Relaxed structures: P2S7

One point defect at a time was put into P2S7: P vacancy (site 1 of 2); S vacancy (site 1 of 7). The perfect cell has 36 atoms. Its lattice was held, and the atoms relaxed.

P2S7 (P-1), relaxed in HSE06+D3 (VASP):
{"group": "P-1", "cell": {"a": 6.256, "b": 6.522, "c": 11.331, "alpha": 82.48, "beta": 88.54, "gamma": 86.35}, "sites": [["P", "2i", 0.0531, 0.1659, 0.064], ["P", "2i", 0.3719, 0.1908, 0.5057], ["S", "2i", 0.1437, 0.7774, 0.79], ["S", "2i", 0.1447, 0.8483, 0.0827], ["S", "2i", 0.2437, 0.2432, 0.6724], ["S", "2i", 0.2749, 0.3567, 0.0503], ["S", "2i", 0.2776, 0.4193, 0.3926], ["S", "2i", 0.2979, 0.8925, 0.4747], ["S", "2i", 0.3634, 0.995, 0.784]]}

P2S7 (P-1), relaxed in rVV10 (our DFT code):
{"group": "P-1", "cell": {"a": 6.049, "b": 6.461, "c": 11.129, "alpha": 96.9, "beta": 90.98, "gamma": 94.69}, "sites": [["P", "2i", 0.0554, 0.8264, 0.0663], ["P", "2i", 0.3678, 0.7982, 0.5052], ["S", "2i", 0.149, 0.2326, 0.7841], ["S", "2i", 0.1585, 0.1559, 0.0895], ["S", "2i", 0.2425, 0.7437, 0.6785], ["S", "2i", 0.2681, 0.5614, 0.3864], ["S", "2i", 0.2806, 0.1022, 0.4697], ["S", "2i", 0.288, 0.633, 0.0522], ["S", "2i", 0.3768, 0.0089, 0.7893]]}

P2S7 (P-1), relaxed in r2SCAN+D3(BJ) (our DFT code):
{"group": "P-1", "cell": {"a": 6.029, "b": 6.495, "c": 11.089, "alpha": 82.82, "beta": 89.96, "gamma": 85.3}, "sites": [["P", "2i", 0.0547, 0.17, 0.0645], ["P", "2i", 0.3699, 0.1976, 0.5053], ["S", "2i", 0.1484, 0.772, 0.7866], ["S", "2i", 0.1561, 0.8475, 0.0872], ["S", "2i", 0.2429, 0.2505, 0.6769], ["S", "2i", 0.2731, 0.4312, 0.3886], ["S", "2i", 0.2832, 0.3615, 0.0491], ["S", "2i", 0.2842, 0.8995, 0.4717], ["S", "2i", 0.3738, 0.9918, 0.7873]]}

P2S7 (P-1), relaxed in vdW-DF-C09 (SIESTA):
{"group": "P-1", "cell": {"a": 5.919, "b": 6.394, "c": 10.459, "alpha": 95.92, "beta": 92.61, "gamma": 95.45}, "sites": [["P", "2i", 0.0563, 0.8199, 0.0678], ["P", "2i", 0.3703, 0.7923, 0.5055], ["S", "2i", 0.1468, 0.2382, 0.7718], ["S", "2i", 0.1693, 0.1554, 0.0972], ["S", "2i", 0.2436, 0.7393, 0.6893], ["S", "2i", 0.2708, 0.0952, 0.4607], ["S", "2i", 0.2722, 0.5485, 0.3781], ["S", "2i", 0.2941, 0.6246, 0.0453], ["S", "2i", 0.383, 0.0202, 0.7976]]}

A neutral P vacancy (site 1 of 2) in P2S7 (P-1), 36-atom cell, spin-polarized, relaxed in HSE06+D3 (VASP):
35
Lattice="-5.8072 6.5384 0.0251 -6.7037 -6.4746 0.0114 -0.1187 -5.055 11.2255" pbc="T T T"
S -4.228 2.398 0.499
P -5.74 1.234 0.667
S -6.302 -5.034 0.947
S -5.332 -0.817 0.857
S -11.576 -1.199 1.124
S -8.393 0.5 2.342
S -6.863 1.837 2.325
S -7.7 -4.583 2.4
S -2.23 0.308 2.483
S -7.794 -1.008 3.565
S -1.447 -1.06 3.775
S -4.653 -3.149 4.312
S -10.868 -3.152 4.47
S -4.71 -6.458 5.249
S -4.253 0.032 5.417
P -8.476 -0.425 5.462
P -4.11 -4.471 5.581
P -2.219 -0.49 5.631
P -10.353 -4.456 5.769
S -7.877 1.561 5.799
S -8.32 -4.979 5.992
S -7.914 -1.742 6.721
S -1.702 -1.826 6.89
S -4.811 -3.88 7.465
S -11.064 -3.85 7.64
S -4.101 -5.323 8.711
S -5.566 -6.732 8.806
S -10.393 -5.322 8.878
S -5.201 -0.201 8.95
S -7.155 -4.076 10.253
P -6.738 -6.134 10.435
S -0.772 -4.159 10.526
S -8.194 -7.352 10.597
S -7.796 -0.855 10.687
P -6.229 0.273 10.733

A neutral P vacancy (site 1 of 2) in P2S7 (P-1), 36-atom cell, spin-polarized, relaxed in rVV10 (our DFT code):
35
Lattice="-5.5497 6.4126 0.1222 -6.5435 -6.4713 0.1877 -0.4116 -5.0522 11.0738" pbc="T T T"
S -3.973 2.331 0.567
P -5.546 1.186 0.794
S -5.142 -0.914 1.037
S -6.061 -4.911 1.147
S -11.1 -1.354 1.482
S -2.227 0.31 2.428
S -8.262 0.444 2.415
S -6.689 1.811 2.489
S -7.5 -4.563 2.707
S -7.66 -1.163 3.585
S -1.485 -1.198 3.686
S -4.686 -3.06 4.297
S -10.653 -3.14 4.54
S -4.846 -6.431 5.241
S -4.347 -0.007 5.34
P -4.173 -4.419 5.6
P -8.311 -0.592 5.554
P -2.274 -0.617 5.579
P -10.199 -4.472 5.891
S -7.636 1.418 5.92
S -8.132 -5.083 6.152
S -7.756 -1.943 6.838
S -1.804 -1.985 6.881
S -4.864 -3.839 7.545
S -10.913 -3.844 7.808
S -4.125 -5.379 8.749
S -5.613 -6.844 8.765
S -5.212 -0.32 8.89
S -10.214 -5.394 9.027
S -7.275 -4.124 10.187
P -6.846 -6.24 10.409
S -1.031 -4.098 10.403
S -8.349 -7.458 10.601
S -7.843 -0.988 10.703
P -6.225 0.146 10.741

A neutral P vacancy (site 1 of 2) in P2S7 (P-1), 36-atom cell, spin-polarized, relaxed in r2SCAN+D3(BJ) (our DFT code):
35
Lattice="-5.5306 6.4447 0.0802 -6.5261 -6.5079 0.1206 -0.3138 -5.0654 11.0171" pbc="T T T"
S -3.991 2.341 0.515
P -5.512 1.181 0.728
S -6.071 -5.015 1.018
S -5.103 -0.885 0.964
S -11.097 -1.293 1.338
S -2.199 0.318 2.418
S -8.186 0.44 2.357
S -6.637 1.785 2.402
S -7.447 -4.628 2.566
S -7.602 -1.136 3.527
S -1.464 -1.156 3.662
S -4.607 -3.11 4.262
S -10.584 -3.193 4.474
S -4.767 -6.438 5.186
S -4.263 0.01 5.313
P -4.099 -4.458 5.535
P -8.252 -0.565 5.457
P -2.224 -0.582 5.534
P -10.114 -4.517 5.784
S -7.583 1.415 5.806
S -8.078 -5.112 6.02
S -7.717 -1.905 6.719
S -1.745 -1.939 6.803
S -4.781 -3.885 7.447
S -10.81 -3.913 7.676
S -4.058 -5.39 8.646
S -5.526 -6.83 8.691
S -5.108 -0.308 8.822
S -10.123 -5.432 8.884
S -7.141 -4.16 10.104
P -6.712 -6.234 10.33
S -0.975 -4.158 10.323
S -8.174 -7.458 10.536
S -7.701 -0.979 10.605
P -6.127 0.161 10.63

A neutral P vacancy (site 1 of 2) in P2S7 (P-1), 36-atom cell, spin-polarized, relaxed in vdW-DF-C09 (SIESTA):
35
Lattice="-5.3855 6.3014 0.1358 -6.4424 -6.4412 0.3463 -0.5968 -5.1111 10.4875" pbc="T T T"
S -3.831 2.366 0.554
P -5.397 1.201 0.859
S -4.952 -0.907 1.145
S -5.904 -4.866 1.197
S -10.806 -1.324 1.667
S -2.219 0.355 2.236
S -8.136 0.415 2.309
S -6.539 1.751 2.589
S -7.283 -4.606 2.895
S -7.578 -1.297 3.367
S -1.541 -1.297 3.382
S -4.63 -3.047 4
S -10.51 -3.163 4.4
S -4.925 -6.422 4.959
S -4.393 -0.078 4.999
P -4.182 -4.429 5.343
P -8.243 -0.753 5.343
P -2.332 -0.735 5.276
P -10.09 -4.529 5.76
S -7.502 1.245 5.752
S -8.036 -5.184 6.062
S -1.892 -2.137 6.585
S -7.743 -2.124 6.66
S -4.903 -3.858 7.283
S -10.825 -3.931 7.675
S -5.667 -6.935 8.303
S -4.165 -5.471 8.417
S -5.243 -0.508 8.362
S -10.129 -5.554 8.827
S -7.327 -4.202 9.678
S -1.278 -4.16 9.798
P -6.877 -6.325 9.974
P -6.264 -0.03 10.208
S -8.392 -7.537 10.301
S -7.884 -1.194 10.285

A neutral S vacancy (site 1 of 7) in P2S7 (P-1), 36-atom cell, relaxed in HSE06+D3 (VASP):
35
Lattice="-5.8072 6.5384 0.0251 -6.7037 -6.4746 0.0114 -0.1187 -5.055 11.2255" pbc="T T T"
P -6.033 1.086 0.385
S -4.397 2.082 0.416
S -4.748 -4.096 0.684
P -6.22 -5.297 0.808
S -11.654 -0.827 0.977
S -6.943 1.535 2.211
S -8.566 0.329 2.434
S -7.397 -4.749 2.457
S -2.164 0.325 2.492
S -7.9 -1.178 3.628
S -1.489 -1.137 3.736
S -4.609 -3.223 4.318
S -10.95 -3.242 4.454
S -4.745 -6.526 5.337
S -4.258 -0.061 5.406
P -8.518 -0.533 5.523
P -4.102 -4.541 5.599
P -2.21 -0.548 5.613
P -10.391 -4.54 5.736
S -7.878 1.449 5.818
S -8.344 -5.025 5.951
S -7.982 -1.835 6.811
S -1.651 -1.85 6.891
S -4.809 -3.874 7.448
S -11.099 -3.929 7.613
S -4.067 -5.198 8.795
S -10.48 -5.413 8.858
S -5.314 -0.264 8.919
S -5.492 -6.606 9.14
S -7.469 -3.879 9.978
S -0.923 -4.089 10.364
P -6.82 -5.79 10.532
P -6.409 0.383 10.583
S -7.934 -0.751 10.781
S -8.064 -7.171 10.993

A neutral S vacancy (site 1 of 7) in P2S7 (P-1), 36-atom cell, relaxed in rVV10 (our DFT code):
35
Lattice="-5.5497 6.4126 0.1222 -6.5435 -6.4713 0.1877 -0.4116 -5.0522 11.0738" pbc="T T T"
P -5.743 1.04 0.51
S -4.135 2.158 0.474
S -4.608 -3.986 0.85
P -6.09 -5.233 0.986
S -11.209 -0.932 1.306
S -2.271 0.279 2.426
S -6.66 1.509 2.383
S -8.333 0.276 2.531
S -7.355 -4.71 2.645
S -1.55 -1.255 3.645
S -7.695 -1.333 3.694
S -4.655 -3.116 4.358
S -10.75 -3.205 4.567
S -4.851 -6.491 5.326
S -4.348 -0.085 5.365
P -4.151 -4.48 5.647
P -8.323 -0.687 5.64
P -2.258 -0.659 5.577
P -10.231 -4.537 5.888
S -7.62 1.324 5.964
S -8.144 -5.111 6.115
S -1.729 -1.997 6.889
S -7.83 -2.025 6.965
S -4.841 -3.852 7.565
S -10.936 -3.922 7.818
S -4.108 -5.339 8.823
S -5.283 -0.423 8.841
S -5.608 -6.77 9.036
S -10.29 -5.49 9.033
S -7.549 -3.966 9.948
S -1.245 -4.09 10.157
P -6.905 -5.937 10.511
P -6.426 0.215 10.537
S -7.967 -0.956 10.789
S -8.233 -7.305 10.964

A neutral S vacancy (site 1 of 7) in P2S7 (P-1), 36-atom cell, relaxed in r2SCAN+D3(BJ) (our DFT code):
35
Lattice="-5.5306 6.4447 0.0802 -6.5261 -6.5079 0.1206 -0.3138 -5.0654 11.0171" pbc="T T T"
P -5.77 1.041 0.429
S -4.167 2.115 0.403
S -4.611 -4.069 0.743
P -6.069 -5.3 0.9
S -11.184 -0.933 1.174
S -6.662 1.494 2.278
S -2.208 0.29 2.43
S -7.284 -4.768 2.548
S -8.306 0.281 2.465
S -7.655 -1.297 3.61
S -1.503 -1.215 3.638
S -4.565 -3.177 4.301
S -10.65 -3.271 4.481
S -4.771 -6.506 5.28
S -4.256 -0.073 5.333
P -8.261 -0.663 5.529
P -2.203 -0.633 5.539
P -4.073 -4.525 5.572
P -10.135 -4.589 5.776
S -7.563 1.317 5.837
S -8.085 -5.149 5.999
S -7.766 -1.989 6.825
S -1.68 -1.959 6.823
S -4.749 -3.892 7.457
S -10.829 -3.983 7.675
S -4.026 -5.337 8.718
S -5.205 -0.384 8.779
S -10.205 -5.523 8.881
S -5.503 -6.738 8.978
S -7.448 -3.986 9.834
S -1.149 -4.125 10.131
P -6.79 -5.909 10.417
P -6.317 0.246 10.456
S -7.828 -0.916 10.699
S -8.059 -7.278 10.903

A neutral S vacancy (site 1 of 7) in P2S7 (P-1), 36-atom cell, relaxed in vdW-DF-C09 (SIESTA):
35
Lattice="-5.3855 6.3014 0.1358 -6.4424 -6.4412 0.3463 -0.5968 -5.1111 10.4875" pbc="T T T"
S -3.985 2.247 0.453
P -5.552 1.036 0.587
S -4.532 -3.935 0.841
P -6.015 -5.196 1.09
S -10.927 -1.009 1.504
S -2.306 0.258 2.232
S -8.197 0.304 2.41
S -6.493 1.521 2.455
S -7.282 -4.704 2.767
S -1.597 -1.355 3.378
S -7.585 -1.407 3.467
S -4.664 -3.066 4.175
S -10.52 -3.198 4.397
S -4.387 -0.117 5.037
S -4.91 -6.47 5.077
P -2.325 -0.765 5.307
P -8.222 -0.805 5.428
P -4.169 -4.468 5.459
P -10.082 -4.558 5.749
S -7.478 1.198 5.809
S -8.021 -5.209 6.034
S -1.87 -2.129 6.649
S -7.761 -2.176 6.763
S -4.862 -3.893 7.392
S -10.822 -3.957 7.669
S -5.258 -0.585 8.28
S -4.152 -5.504 8.536
S -5.693 -6.92 8.553
S -10.182 -5.597 8.821
S -1.478 -4.21 9.545
S -7.609 -4.122 9.487
P -6.422 -0.011 9.994
P -6.946 -6.103 10.088
S -7.957 -1.207 10.32
S -8.317 -7.467 10.546
